Relaxed structures: C10H9BrClNO2

Hydrostatic pressure was applied to C10H9BrClNO2. The atoms and the lattice relaxed at each pressure.

C10H9BrClNO2 (P21), relaxed in HSE06+D3 (VASP):
{"group": "P2_1", "cell": {"a": 5.94, "b": 7.681, "c": 11.43, "beta": 96.13}, "sites": [["Br", "2a", 0.0091, 0.689, 0.6526], ["C", "2a", 0.0812, 0.7255, 0.4122], ["C", "2a", 0.1097, 0.3689, 0.0673], ["C", "2a", 0.1679, 0.6558, 0.5197], ["C", "2a", 0.2034, 0.71, 0.3162], ["C", "2a", 0.3729, 0.5684, 0.532], ["C", "2a", 0.4113, 0.6239, 0.3266], ["C", "2a", 0.4485, 0.1087, 0.7745], ["C", "2a", 0.4549, 0.2996, 0.1615], ["C", "2a", 0.4607, 0.4913, 0.1231], ["C", "2a", 0.4931, 0.5535, 0.4349], ["Cl", "2a", 0.393, 0.3215, 0.8301], ["H", "2a", 0.0781, 0.2948, 0.5958], ["H", "2a", 0.1382, 0.7705, 0.2338], ["H", "2a", 0.1678, 0.6294, 0.0354], ["H", "2a", 0.2817, 0.0579, 0.7426], ["H", "2a", 0.3445, 0.9879, 0.555], ["H", "2a", 0.4154, 0.7229, 0.8746], ["H", "2a", 0.4257, 0.0064, 0.9454], ["H", "2a", 0.4406, 0.5143, 0.6159], ["H", "2a", 0.4714, 0.285, 0.257], ["N", "2a", 0.2276, 0.5181, 0.077], ["O", "2a", 0.0843, 0.8449, 0.9769], ["O", "2a", 0.2363, 0.2363, 0.1161]]}

C10H9BrClNO2 (P21), relaxed in rVV10 (our DFT code):
{"group": "P2_1", "cell": {"a": 5.897, "b": 7.593, "c": 11.291, "beta": 96.11}, "sites": [["Br", "2a", 0.0002, 0.191, 0.3394], ["C", "2a", 0.0799, 0.7283, 0.4143], ["C", "2a", 0.108, 0.3696, 0.0669], ["C", "2a", 0.1656, 0.6572, 0.5242], ["C", "2a", 0.2072, 0.7127, 0.3173], ["C", "2a", 0.3739, 0.5686, 0.5387], ["C", "2a", 0.4186, 0.6252, 0.3297], ["C", "2a", 0.4377, 0.1073, 0.772], ["C", "2a", 0.4609, 0.2933, 0.1614], ["C", "2a", 0.4689, 0.4895, 0.123], ["C", "2a", 0.4993, 0.5538, 0.4408], ["Cl", "2a", 0.3772, 0.3277, 0.8306], ["H", "2a", 0.0815, 0.2991, 0.5951], ["H", "2a", 0.1434, 0.7744, 0.2332], ["H", "2a", 0.1725, 0.6346, 0.0348], ["H", "2a", 0.2682, 0.0563, 0.7394], ["H", "2a", 0.3358, 0.9876, 0.5476], ["H", "2a", 0.4109, 0.714, 0.8772], ["H", "2a", 0.4174, 0.0048, 0.9474], ["H", "2a", 0.44, 0.5138, 0.6246], ["H", "2a", 0.4792, 0.277, 0.2586], ["N", "2a", 0.2314, 0.52, 0.0773], ["O", "2a", 0.0903, 0.8484, 0.9777], ["O", "2a", 0.2345, 0.2304, 0.116]]}

C10H9BrClNO2 (P21), relaxed in r2SCAN+D3(BJ) (our DFT code):
{"group": "P2_1", "cell": {"a": 5.887, "b": 7.613, "c": 11.266, "beta": 96.06}, "sites": [["Br", "2a", 0.0032, 0.6897, 0.6574], ["C", "2a", 0.081, 0.7273, 0.4131], ["C", "2a", 0.1091, 0.369, 0.0675], ["C", "2a", 0.1666, 0.656, 0.5223], ["C", "2a", 0.2073, 0.7121, 0.3164], ["C", "2a", 0.3737, 0.5678, 0.5362], ["C", "2a", 0.4172, 0.6247, 0.3281], ["C", "2a", 0.4404, 0.1077, 0.7738], ["C", "2a", 0.4591, 0.2963, 0.161], ["C", "2a", 0.466, 0.4904, 0.1221], ["C", "2a", 0.4978, 0.5531, 0.4384], ["Cl", "2a", 0.3836, 0.3248, 0.8324], ["H", "2a", 0.0795, 0.2976, 0.5957], ["H", "2a", 0.1442, 0.7738, 0.2327], ["H", "2a", 0.1697, 0.6316, 0.0351], ["H", "2a", 0.2715, 0.0574, 0.7417], ["H", "2a", 0.3384, 0.987, 0.5506], ["H", "2a", 0.4117, 0.7182, 0.8766], ["H", "2a", 0.4217, 0.0058, 0.9483], ["H", "2a", 0.4397, 0.5133, 0.6217], ["H", "2a", 0.4767, 0.2815, 0.2578], ["N", "2a", 0.2295, 0.5192, 0.0777], ["O", "2a", 0.0872, 0.8468, 0.9765], ["O", "2a", 0.2365, 0.2333, 0.1155]]}

C10H9BrClNO2 (P21), relaxed in r2SCAN+rVV10+SOC (our DFT code):
{"group": "P2_1", "cell": {"a": 5.858, "b": 7.574, "c": 11.243, "beta": 95.89}, "sites": [["Br", "2a", 0.0017, 0.6902, 0.6586], ["C", "2a", 0.0798, 0.7278, 0.4135], ["C", "2a", 0.1086, 0.3684, 0.0674], ["C", "2a", 0.1658, 0.6561, 0.5228], ["C", "2a", 0.2071, 0.7128, 0.3164], ["C", "2a", 0.374, 0.5676, 0.5367], ["C", "2a", 0.4182, 0.625, 0.3281], ["C", "2a", 0.4386, 0.108, 0.7743], ["C", "2a", 0.4603, 0.2951, 0.1603], ["C", "2a", 0.467, 0.4903, 0.1216], ["C", "2a", 0.499, 0.553, 0.4384], ["Cl", "2a", 0.383, 0.3266, 0.8331], ["H", "2a", 0.0818, 0.2984, 0.5951], ["H", "2a", 0.1437, 0.775, 0.2326], ["H", "2a", 0.1691, 0.6326, 0.0352], ["H", "2a", 0.2685, 0.0576, 0.7425], ["H", "2a", 0.336, 0.9867, 0.5508], ["H", "2a", 0.4093, 0.7167, 0.8775], ["H", "2a", 0.4207, 0.0062, 0.9495], ["H", "2a", 0.4403, 0.5129, 0.6223], ["H", "2a", 0.4773, 0.2799, 0.2575], ["N", "2a", 0.2291, 0.5195, 0.0781], ["O", "2a", 0.0888, 0.8465, 0.9764], ["O", "2a", 0.2367, 0.2317, 0.1146]]}

C10H9BrClNO2 (P21), at 2 GPa, relaxed in HSE06+D3 (VASP):
{"group": "P2_1", "cell": {"a": 5.737, "b": 7.37, "c": 11.114, "beta": 95.92}, "sites": [["Br", "2a", 0.0066, 0.1952, 0.3402], ["C", "2a", 0.077, 0.7316, 0.4141], ["C", "2a", 0.1146, 0.3656, 0.0653], ["C", "2a", 0.1619, 0.659, 0.5251], ["C", "2a", 0.2082, 0.7161, 0.3171], ["C", "2a", 0.3739, 0.5682, 0.5399], ["C", "2a", 0.4228, 0.6263, 0.3301], ["C", "2a", 0.4284, 0.1102, 0.7722], ["C", "2a", 0.4684, 0.2894, 0.1618], ["C", "2a", 0.4772, 0.4887, 0.1232], ["C", "2a", 0.4973, 0.0527, 0.5584], ["Cl", "2a", 0.3725, 0.3306, 0.8298], ["H", "2a", 0.0876, 0.3038, 0.5953], ["H", "2a", 0.1449, 0.7801, 0.2323], ["H", "2a", 0.1738, 0.6373, 0.037], ["H", "2a", 0.2563, 0.0575, 0.7387], ["H", "2a", 0.3296, 0.9848, 0.5464], ["H", "2a", 0.3966, 0.7094, 0.8744], ["H", "2a", 0.4071, 0.004, 0.9481], ["H", "2a", 0.4405, 0.5121, 0.6265], ["H", "2a", 0.4815, 0.2734, 0.2598], ["N", "2a", 0.2363, 0.5195, 0.078], ["O", "2a", 0.0862, 0.8439, 0.9811], ["O", "2a", 0.2431, 0.225, 0.1128]]}

C10H9BrClNO2 (P21), at 2 GPa, relaxed in rVV10 (our DFT code):
{"group": "P2_1", "cell": {"a": 5.711, "b": 7.333, "c": 11.082, "beta": 95.86}, "sites": [["Br", "2a", 0.0131, 0.1959, 0.3347], ["C", "2a", 0.0748, 0.7317, 0.4155], ["C", "2a", 0.1154, 0.3651, 0.0643], ["C", "2a", 0.1606, 0.659, 0.5278], ["C", "2a", 0.2095, 0.7167, 0.3179], ["C", "2a", 0.3761, 0.5688, 0.544], ["C", "2a", 0.4203, 0.1093, 0.7701], ["C", "2a", 0.4282, 0.6273, 0.3322], ["C", "2a", 0.4756, 0.2853, 0.1617], ["C", "2a", 0.4845, 0.4881, 0.1236], ["C", "2a", 0.4913, 0.0539, 0.5546], ["Cl", "2a", 0.3631, 0.3371, 0.8303], ["H", "2a", 0.0922, 0.3039, 0.5948], ["H", "2a", 0.1461, 0.7808, 0.232], ["H", "2a", 0.1769, 0.6408, 0.0381], ["H", "2a", 0.2452, 0.0581, 0.7365], ["H", "2a", 0.3206, 0.9869, 0.5418], ["H", "2a", 0.3878, 0.7044, 0.8749], ["H", "2a", 0.4, 0.0048, 0.9489], ["H", "2a", 0.4427, 0.513, 0.6318], ["H", "2a", 0.4862, 0.2681, 0.2604], ["N", "2a", 0.2396, 0.5206, 0.0792], ["O", "2a", 0.0884, 0.8459, 0.983], ["O", "2a", 0.2455, 0.2191, 0.1108]]}

C10H9BrClNO2 (P21), at 2 GPa, relaxed in r2SCAN+D3(BJ) (our DFT code):
{"group": "P2_1", "cell": {"a": 5.695, "b": 7.327, "c": 11.029, "beta": 95.98}, "sites": [["Br", "2a", 0.01, 0.1953, 0.3375], ["C", "2a", 0.0763, 0.7316, 0.4141], ["C", "2a", 0.1137, 0.3654, 0.0652], ["C", "2a", 0.1618, 0.6581, 0.5261], ["C", "2a", 0.2107, 0.7173, 0.3169], ["C", "2a", 0.3761, 0.5673, 0.5422], ["C", "2a", 0.4224, 0.1095, 0.7717], ["C", "2a", 0.4278, 0.6272, 0.331], ["C", "2a", 0.4724, 0.2871, 0.161], ["C", "2a", 0.4807, 0.4885, 0.1225], ["C", "2a", 0.4923, 0.0528, 0.5564], ["Cl", "2a", 0.3672, 0.3343, 0.832], ["H", "2a", 0.0898, 0.3039, 0.5958], ["H", "2a", 0.1482, 0.7821, 0.2314], ["H", "2a", 0.1741, 0.6391, 0.0375], ["H", "2a", 0.2478, 0.0583, 0.7383], ["H", "2a", 0.3228, 0.9853, 0.5439], ["H", "2a", 0.3922, 0.7066, 0.876], ["H", "2a", 0.4052, 0.0053, 0.9501], ["H", "2a", 0.4421, 0.5112, 0.6297], ["H", "2a", 0.4853, 0.2708, 0.2597], ["N", "2a", 0.2366, 0.5205, 0.0793], ["O", "2a", 0.0889, 0.8452, 0.9812], ["O", "2a", 0.2437, 0.2221, 0.1115]]}

C10H9BrClNO2 (P21), at 2 GPa, relaxed in r2SCAN+rVV10+SOC (our DFT code):
{"group": "P2_1", "cell": {"a": 5.681, "b": 7.309, "c": 11.002, "beta": 95.99}, "sites": [["Br", "2a", 0.0112, 0.1958, 0.3372], ["C", "2a", 0.0761, 0.7322, 0.414], ["C", "2a", 0.1137, 0.365, 0.0652], ["C", "2a", 0.1614, 0.6582, 0.5262], ["C", "2a", 0.2111, 0.7179, 0.3165], ["C", "2a", 0.3763, 0.5673, 0.5426], ["C", "2a", 0.4207, 0.1096, 0.7718], ["C", "2a", 0.4288, 0.6274, 0.3309], ["C", "2a", 0.4735, 0.2863, 0.1609], ["C", "2a", 0.4818, 0.4882, 0.1222], ["C", "2a", 0.4914, 0.0527, 0.5561], ["Cl", "2a", 0.3664, 0.3351, 0.8327], ["H", "2a", 0.0907, 0.3048, 0.5961], ["H", "2a", 0.1489, 0.7832, 0.2307], ["H", "2a", 0.1736, 0.6394, 0.0374], ["H", "2a", 0.2453, 0.0582, 0.7384], ["H", "2a", 0.3211, 0.9849, 0.5436], ["H", "2a", 0.3905, 0.7055, 0.8761], ["H", "2a", 0.4043, 0.0049, 0.951], ["H", "2a", 0.4422, 0.5109, 0.6305], ["H", "2a", 0.4863, 0.2704, 0.26], ["N", "2a", 0.2367, 0.5205, 0.0795], ["O", "2a", 0.0896, 0.845, 0.9813], ["O", "2a", 0.2443, 0.221, 0.111]]}

C10H9BrClNO2 (P21), at 4 GPa, relaxed in HSE06+D3 (VASP):
{"group": "P2_1", "cell": {"a": 5.602, "b": 7.189, "c": 10.943, "beta": 95.81}, "sites": [["Br", "2a", 0.0161, 0.199, 0.3374], ["C", "2a", 0.0745, 0.7352, 0.4146], ["C", "2a", 0.1179, 0.3623, 0.0648], ["C", "2a", 0.1588, 0.6602, 0.5273], ["C", "2a", 0.2116, 0.7208, 0.3171], ["C", "2a", 0.3754, 0.5673, 0.5435], ["C", "2a", 0.415, 0.1114, 0.7712], ["C", "2a", 0.4309, 0.6284, 0.3316], ["C", "2a", 0.4786, 0.2834, 0.1622], ["C", "2a", 0.4873, 0.4874, 0.1234], ["C", "2a", 0.4902, 0.0521, 0.5553], ["Cl", "2a", 0.3609, 0.3369, 0.8306], ["H", "2a", 0.0936, 0.3094, 0.5954], ["H", "2a", 0.1499, 0.7876, 0.2311], ["H", "2a", 0.1752, 0.6411, 0.0391], ["H", "2a", 0.2387, 0.0581, 0.737], ["H", "2a", 0.3187, 0.9827, 0.5427], ["H", "2a", 0.3814, 0.7026, 0.8738], ["H", "2a", 0.3971, 0.0036, 0.9502], ["H", "2a", 0.4414, 0.5095, 0.6315], ["H", "2a", 0.4886, 0.2667, 0.2615], ["N", "2a", 0.2403, 0.5198, 0.0802], ["O", "2a", 0.0872, 0.8421, 0.9835], ["O", "2a", 0.2493, 0.2169, 0.1109]]}

C10H9BrClNO2 (P21), at 4 GPa, relaxed in rVV10 (our DFT code):
{"group": "P2_1", "cell": {"a": 5.593, "b": 7.186, "c": 10.943, "beta": 95.85}, "sites": [["Br", "2a", 0.0214, 0.1998, 0.3329], ["C", "2a", 0.0726, 0.7345, 0.4155], ["C", "2a", 0.118, 0.3632, 0.0632], ["C", "2a", 0.1577, 0.66, 0.5292], ["C", "2a", 0.2126, 0.7201, 0.3177], ["C", "2a", 0.3772, 0.5677, 0.5468], ["C", "2a", 0.4087, 0.1101, 0.769], ["C", "2a", 0.4351, 0.6283, 0.3336], ["C", "2a", 0.4839, 0.2804, 0.1617], ["C", "2a", 0.4854, 0.0528, 0.552], ["C", "2a", 0.4932, 0.487, 0.1239], ["Cl", "2a", 0.3543, 0.3418, 0.8305], ["H", "2a", 0.0974, 0.3084, 0.5953], ["H", "2a", 0.1503, 0.7867, 0.2309], ["H", "2a", 0.1785, 0.6448, 0.0405], ["H", "2a", 0.23, 0.0584, 0.7348], ["H", "2a", 0.3115, 0.9846, 0.5384], ["H", "2a", 0.3756, 0.6985, 0.8746], ["H", "2a", 0.3912, 0.0046, 0.9503], ["H", "2a", 0.4434, 0.5106, 0.6357], ["H", "2a", 0.4919, 0.2623, 0.2615], ["N", "2a", 0.2432, 0.5212, 0.0811], ["O", "2a", 0.0891, 0.8456, 0.9862], ["O", "2a", 0.2501, 0.213, 0.1084]]}

C10H9BrClNO2 (P21), at 4 GPa, relaxed in r2SCAN+D3(BJ) (our DFT code):
{"group": "P2_1", "cell": {"a": 5.578, "b": 7.172, "c": 10.879, "beta": 95.97}, "sites": [["Br", "2a", 0.0182, 0.1992, 0.3353], ["C", "2a", 0.0745, 0.7347, 0.4143], ["C", "2a", 0.1165, 0.3625, 0.0642], ["C", "2a", 0.159, 0.6594, 0.5278], ["C", "2a", 0.214, 0.7209, 0.3167], ["C", "2a", 0.3774, 0.5669, 0.5454], ["C", "2a", 0.4104, 0.1104, 0.7706], ["C", "2a", 0.4351, 0.6288, 0.3325], ["C", "2a", 0.4814, 0.2819, 0.1612], ["C", "2a", 0.4861, 0.0523, 0.5534], ["C", "2a", 0.4895, 0.4873, 0.1229], ["Cl", "2a", 0.3568, 0.3393, 0.8322], ["H", "2a", 0.0949, 0.3085, 0.5964], ["H", "2a", 0.1527, 0.7882, 0.2301], ["H", "2a", 0.1753, 0.6425, 0.0397], ["H", "2a", 0.2321, 0.0588, 0.7366], ["H", "2a", 0.3132, 0.9837, 0.5402], ["H", "2a", 0.379, 0.7006, 0.8754], ["H", "2a", 0.3971, 0.0049, 0.9518], ["H", "2a", 0.4431, 0.5097, 0.6343], ["H", "2a", 0.4915, 0.2649, 0.2611], ["N", "2a", 0.2398, 0.5206, 0.0816], ["O", "2a", 0.0897, 0.8436, 0.9841], ["O", "2a", 0.2492, 0.2149, 0.109]]}

C10H9BrClNO2 (P21), at 4 GPa, relaxed in r2SCAN+rVV10+SOC (our DFT code):
{"group": "P2_1", "cell": {"a": 5.561, "b": 7.157, "c": 10.86, "beta": 96.02}, "sites": [["Br", "2a", 0.0195, 0.2002, 0.3354], ["C", "2a", 0.0735, 0.7353, 0.4139], ["C", "2a", 0.1165, 0.3621, 0.0645], ["C", "2a", 0.1582, 0.6596, 0.5277], ["C", "2a", 0.2139, 0.7217, 0.3164], ["C", "2a", 0.3772, 0.5668, 0.5456], ["C", "2a", 0.409, 0.1106, 0.7705], ["C", "2a", 0.4356, 0.629, 0.3324], ["C", "2a", 0.4822, 0.2812, 0.1614], ["C", "2a", 0.4855, 0.0522, 0.5533], ["C", "2a", 0.4904, 0.4869, 0.1228], ["Cl", "2a", 0.357, 0.3399, 0.8328], ["H", "2a", 0.0965, 0.3094, 0.5968], ["H", "2a", 0.1529, 0.7895, 0.2295], ["H", "2a", 0.1746, 0.6427, 0.0396], ["H", "2a", 0.23, 0.0586, 0.7365], ["H", "2a", 0.3118, 0.9834, 0.5399], ["H", "2a", 0.3775, 0.6994, 0.875], ["H", "2a", 0.3961, 0.0044, 0.9523], ["H", "2a", 0.4429, 0.5092, 0.6348], ["H", "2a", 0.4924, 0.2648, 0.2617], ["N", "2a", 0.2399, 0.5205, 0.0817], ["O", "2a", 0.0905, 0.8434, 0.9842], ["O", "2a", 0.2495, 0.2141, 0.1089]]}

C10H9BrClNO2 (P21), at 8 GPa, relaxed in HSE06+D3 (VASP):
{"group": "P2_1", "cell": {"a": 5.429, "b": 6.973, "c": 10.714, "beta": 95.78}, "sites": [["Br", "2a", 0.0293, 0.2064, 0.3349], ["C", "2a", 0.0713, 0.7403, 0.4141], ["C", "2a", 0.1222, 0.357, 0.0641], ["C", "2a", 0.1541, 0.6629, 0.5293], ["C", "2a", 0.2171, 0.7273, 0.3164], ["C", "2a", 0.3767, 0.567, 0.5479], ["C", "2a", 0.3966, 0.1128, 0.7698], ["C", "2a", 0.4423, 0.6313, 0.3337], ["C", "2a", 0.481, 0.0519, 0.5512], ["C", "2a", 0.4921, 0.2757, 0.1631], ["C", "2a", 0.4999, 0.985, 0.8758], ["Cl", "2a", 0.3454, 0.343, 0.8316], ["H", "2a", 0.1016, 0.3168, 0.5973], ["H", "2a", 0.158, 0.7978, 0.2287], ["H", "2a", 0.1764, 0.6446, 0.0426], ["H", "2a", 0.2148, 0.0584, 0.735], ["H", "2a", 0.3045, 0.9808, 0.537], ["H", "2a", 0.3617, 0.6937, 0.8724], ["H", "2a", 0.3865, 0.0021, 0.953], ["H", "2a", 0.4415, 0.5074, 0.638], ["H", "2a", 0.4988, 0.2586, 0.2643], ["N", "2a", 0.2445, 0.519, 0.0844], ["O", "2a", 0.0881, 0.8386, 0.9872], ["O", "2a", 0.2581, 0.2062, 0.1081]]}

C10H9BrClNO2 (P21), at 8 GPa, relaxed in r2SCAN+D3(BJ) (our DFT code):
{"group": "P2_1", "cell": {"a": 5.41, "b": 6.964, "c": 10.684, "beta": 95.95}, "sites": [["Br", "2a", 0.0299, 0.2055, 0.3336], ["C", "2a", 0.0718, 0.7391, 0.4138], ["C", "2a", 0.1189, 0.3579, 0.064], ["C", "2a", 0.1553, 0.661, 0.5295], ["C", "2a", 0.2191, 0.727, 0.3162], ["C", "2a", 0.3795, 0.5657, 0.549], ["C", "2a", 0.3938, 0.1115, 0.7695], ["C", "2a", 0.4457, 0.6312, 0.334], ["C", "2a", 0.4771, 0.0514, 0.5503], ["C", "2a", 0.4932, 0.2748, 0.1616], ["C", "2a", 0.4995, 0.4856, 0.1236], ["Cl", "2a", 0.3443, 0.3459, 0.8332], ["H", "2a", 0.102, 0.3153, 0.5977], ["H", "2a", 0.1602, 0.7983, 0.2283], ["H", "2a", 0.1742, 0.6463, 0.0439], ["H", "2a", 0.2101, 0.0587, 0.7353], ["H", "2a", 0.2994, 0.9812, 0.536], ["H", "2a", 0.3611, 0.6934, 0.8751], ["H", "2a", 0.3903, 0.0048, 0.9547], ["H", "2a", 0.4445, 0.5067, 0.6395], ["H", "2a", 0.4996, 0.7568, 0.737], ["N", "2a", 0.2414, 0.5204, 0.0867], ["O", "2a", 0.092, 0.8412, 0.9877], ["O", "2a", 0.256, 0.2048, 0.1063]]}
